Relaxed structures: TiNbCo4Al2

One point defect at a time was put into TiNbCo4Al2: Al-on-Ti antisite; Nb vacancy. The perfect cell has 32 atoms. Its lattice was held, and the atoms relaxed.

A neutral Al-on-Ti antisite in TiNbCo4Al2 (P-4m2), 32-atom cell, relaxed in r2SCAN:
{"group": "I-4m2", "cell": {"a": 7.076, "c": 16.089}, "sites": [["Al", "2d", 0, 0.5, 0.75], ["Al", "8i", 0, 0.2513, 0.3717], ["Al", "8i", 0, 0.2554, 0.8708], ["Co", "8g", 0.2498, 0.2498, 0], ["Co", "8h", 0.2489, 0.2511, 0.75], ["Co", "8i", 0, 0.245, 0.1245], ["Co", "8i", 0, 0.2469, 0.6236], ["Nb", "2a", 0, 0, 0], ["Nb", "2b", 0, 0, 0.5], ["Nb", "4f", 0, 0.5, 0.0009], ["Ti", "2c", 0, 0.5, 0.25], ["Ti", "4e", 0, 0, 0.2497]]}

A neutral Al-on-Ti antisite in TiNbCo4Al2 (P-4m2), 32-atom cell, relaxed in PBEsol:
{"group": "I-4m2", "cell": {"a": 7.047, "c": 16.037}, "sites": [["Al", "2a", 0, 0, 0], ["Al", "8i", 0, 0.2454, 0.1207], ["Al", "8i", 0, 0.2487, 0.6216], ["Co", "8g", 0.2492, 0.2492, 0], ["Co", "8h", 0.2496, 0.2504, 0.25], ["Co", "8i", 0, 0.253, 0.8732], ["Co", "8i", 0, 0.2541, 0.3743], ["Nb", "2c", 0, 0.5, 0.25], ["Nb", "2d", 0, 0.5, 0.75], ["Nb", "4e", 0, 0, 0.2508], ["Ti", "2b", 0, 0, 0.5], ["Ti", "4f", 0, 0.5, 0.0003]]}

A neutral Al-on-Ti antisite in TiNbCo4Al2 (P-4m2), 32-atom cell, relaxed in r2SCAN+rVV10:
{"group": "I-4m2", "cell": {"a": 7.059, "c": 16.047}, "sites": [["Al", "2d", 0, 0.5, 0.75], ["Al", "8i", 0, 0.2514, 0.3717], ["Al", "8i", 0, 0.2554, 0.8708], ["Co", "8g", 0.2498, 0.2498, 0], ["Co", "8h", 0.2489, 0.2511, 0.75], ["Co", "8i", 0, 0.2448, 0.1246], ["Co", "8i", 0, 0.2469, 0.6236], ["Nb", "2a", 0, 0, 0], ["Nb", "2b", 0, 0, 0.5], ["Nb", "4f", 0, 0.5, 0.0009], ["Ti", "2c", 0, 0.5, 0.25], ["Ti", "4e", 0, 0, 0.2498]]}

A neutral Nb vacancy in TiNbCo4Al2 (P-4m2), 32-atom cell, relaxed in r2SCAN:
{"group": "I-4m2", "cell": {"a": 7.076, "c": 16.089}, "sites": [["Al", "8i", 0, 0.2214, 0.3833], ["Al", "8i", 0, 0.2414, 0.8718], ["Co", "8g", 0.2462, 0.2462, 0.5], ["Co", "8h", 0.2472, 0.2528, 0.25], ["Co", "8i", 0, 0.2639, 0.1249], ["Co", "8i", 0, 0.2692, 0.6289], ["Nb", "2a", 0, 0, 0], ["Nb", "4f", 0, 0.5, 0.5003], ["Ti", "2c", 0, 0.5, 0.25], ["Ti", "2d", 0, 0.5, 0.75], ["Ti", "4e", 0, 0, 0.2517]]}

A neutral Nb vacancy in TiNbCo4Al2 (P-4m2), 32-atom cell, relaxed in PBEsol:
{"group": "I-4m2", "cell": {"a": 7.047, "c": 16.037}, "sites": [["Al", "8i", 0, 0.2214, 0.8836], ["Al", "8i", 0, 0.2415, 0.3717], ["Co", "8g", 0.2459, 0.2459, 0], ["Co", "8h", 0.247, 0.253, 0.75], ["Co", "8i", 0, 0.2631, 0.6247], ["Co", "8i", 0, 0.2687, 0.1289], ["Nb", "2b", 0, 0, 0.5], ["Nb", "4f", 0, 0.5, 0.0004], ["Ti", "2c", 0, 0.5, 0.25], ["Ti", "2d", 0, 0.5, 0.75], ["Ti", "4e", 0, 0, 0.2481]]}

A neutral Nb vacancy in TiNbCo4Al2 (P-4m2), 32-atom cell, relaxed in r2SCAN+rVV10:
{"group": "I-4m2", "cell": {"a": 7.059, "c": 16.047}, "sites": [["Al", "8i", 0, 0.2211, 0.8833], ["Al", "8i", 0, 0.2413, 0.3718], ["Co", "8g", 0.2458, 0.2458, 0], ["Co", "8h", 0.2472, 0.2528, 0.75], ["Co", "8i", 0, 0.2641, 0.6249], ["Co", "8i", 0, 0.2692, 0.1288], ["Nb", "2b", 0, 0, 0.5], ["Nb", "4f", 0, 0.5, 0.0003], ["Ti", "2c", 0, 0.5, 0.25], ["Ti", "2d", 0, 0.5, 0.75], ["Ti", "4e", 0, 0, 0.2484]]}
